Relaxed structures: LaRh2O6

Biaxial strain was applied to LaRh2O6 in the (10-10) plane. Positive strain is tensile. Indices refer to the conventional cell of the ordered crystal (P-31m). The atoms and the rest of the lattice relaxed, so that the only stress is the imposed one.

LaRh2O6 (P-31m), -2.4% biaxial strain in the (10-10) plane, spin-polarized, relaxed in r2SCAN (VASP):
{"group": "C2/m", "cell": {"a": 5.068, "b": 9.232, "c": 5.014, "beta": 90.0}, "sites": [["La", "2a", 0, 0, 0], ["O", "4i", 0.124, 0.5, 0.7139], ["O", "8j", 0.1788, 0.1856, 0.7118], ["Rh", "4h", 0, 0.335, 0.5]]}

LaRh2O6 (P-31m), -2.4% biaxial strain in the (10-10) plane, spin-polarized, relaxed in PBEsol (GPAW):
{"group": "C2/m", "cell": {"a": 5.072, "b": 9.237, "c": 4.949, "beta": 90.0}, "sites": [["La", "2a", 0, 0, 0], ["O", "4i", 0.1213, 0.5, 0.7173], ["O", "8j", 0.1795, 0.1866, 0.7152], ["Rh", "4h", 0, 0.3351, 0.5]]}

LaRh2O6 (P-31m), -1.2% biaxial strain in the (10-10) plane, spin-polarized, relaxed in r2SCAN (VASP):
{"group": "C2/m", "cell": {"a": 5.131, "b": 9.113, "c": 5.076, "beta": 90.0}, "sites": [["La", "2a", 0, 0, 0], ["O", "4i", 0.1279, 0.5, 0.7114], ["O", "8j", 0.1817, 0.1851, 0.7104], ["Rh", "4h", 0, 0.3342, 0.5]]}

LaRh2O6 (P-31m), -1.2% biaxial strain in the (10-10) plane, spin-polarized, relaxed in PBEsol (GPAW):
{"group": "C2/m", "cell": {"a": 5.135, "b": 9.12, "c": 5.01, "beta": 90.0}, "sites": [["La", "2a", 0, 0, 0], ["O", "4i", 0.126, 0.5, 0.7144], ["O", "8j", 0.1823, 0.1858, 0.7135], ["Rh", "4h", 0, 0.3342, 0.5]]}

LaRh2O6 (P-31m), +1.2% biaxial strain in the (10-10) plane, spin-polarized, relaxed in r2SCAN (VASP):
{"group": "C2/m", "cell": {"a": 5.255, "b": 8.878, "c": 5.199, "beta": 90.0}, "sites": [["La", "2a", 0, 0, 0], ["O", "4i", 0.1337, 0.5, 0.7069], ["O", "8j", 0.1871, 0.1838, 0.7077], ["Rh", "4h", 0, 0.3325, 0.5]]}

LaRh2O6 (P-31m), +1.2% biaxial strain in the (10-10) plane, spin-polarized, relaxed in PBEsol (GPAW):
{"group": "C2/m", "cell": {"a": 5.259, "b": 8.883, "c": 5.132, "beta": 90.0}, "sites": [["La", "2a", 0, 0, 0], ["O", "4i", 0.1333, 0.5, 0.2905], ["O", "8j", 0.1876, 0.1843, 0.2896], ["Rh", "4h", 0, 0.3324, 0.5]]}

LaRh2O6 (P-31m), +2.4% biaxial strain in the (10-10) plane, spin-polarized, relaxed in r2SCAN (VASP):
{"group": "C2/m", "cell": {"a": 5.318, "b": 8.766, "c": 5.261, "beta": 90.0}, "sites": [["La", "2a", 0, 0, 0], ["O", "4i", 0.1358, 0.5, 0.2951], ["O", "8j", 0.1895, 0.1832, 0.2935], ["Rh", "4h", 0, 0.3316, 0.5]]}

LaRh2O6 (P-31m), +2.4% biaxial strain in the (10-10) plane, spin-polarized, relaxed in PBEsol (GPAW):
{"group": "C2/m", "cell": {"a": 5.322, "b": 8.767, "c": 5.193, "beta": 90.0}, "sites": [["La", "2a", 0, 0, 0], ["O", "4i", 0.1359, 0.5, 0.2925], ["O", "8j", 0.1901, 0.1835, 0.2911], ["Rh", "4h", 0, 0.3316, 0.5]]}

LaRh2O6 (P-31m), +2.4% biaxial strain in the (10-10) plane, other dimensions held, spin-polarized, relaxed in r2SCAN (VASP):
{"group": "C2/m", "cell": {"a": 5.318, "b": 8.994, "c": 5.261, "beta": 90.0}, "sites": [["La", "2a", 0, 0, 0], ["O", "4i", 0.1333, 0.5, 0.2965], ["O", "8j", 0.1866, 0.1838, 0.2958], ["Rh", "4h", 0, 0.3326, 0.5]]}

LaRh2O6 (P-31m), +2.4% biaxial strain in the (10-10) plane, other dimensions held, spin-polarized, relaxed in PBEsol (GPAW):
{"group": "C2/m", "cell": {"a": 5.322, "b": 9.001, "c": 5.193, "beta": 90.0}, "sites": [["La", "2a", 0, 0, 0], ["O", "4i", 0.1334, 0.5, 0.2943], ["O", "8j", 0.1868, 0.1838, 0.2936], ["Rh", "4h", 0, 0.3325, 0.5]]}
